Relaxed structures: Pt4SSe5Te2

In Pt4SSe5Te2, every Pt atom was replaced by Sn or Hf. Each began in the structure of Pt4SSe5Te2, and the atoms and the lattice relaxed within its symmetry.

Hf4SSe5Te2 (P3m1), held on the lattice of Pt4SSe5Te2, relaxed in PBE+D3(BJ) (VASP):
{"group": "P3m1", "cell": {"a": 3.826, "c": 19.255}, "sites": [["Hf", "1a", 0, 0, 0.0129], ["Hf", "1a", 0, 0, 0.2554], ["Hf", "1a", 0, 0, 0.5013], ["Hf", "1a", 0, 0, 0.7481], ["S", "1b", "1/3", "2/3", 0.5572], ["Se", "1b", "1/3", "2/3", 0.0799], ["Se", "1b", "1/3", "2/3", 0.3255], ["Se", "1b", "1/3", "2/3", 0.8165], ["Se", "1c", "2/3", "1/3", 0.1853], ["Se", "1c", "2/3", "1/3", 0.4293], ["Te", "1c", "2/3", "1/3", 0.6621], ["Te", "1c", "2/3", "1/3", 0.9264]]}
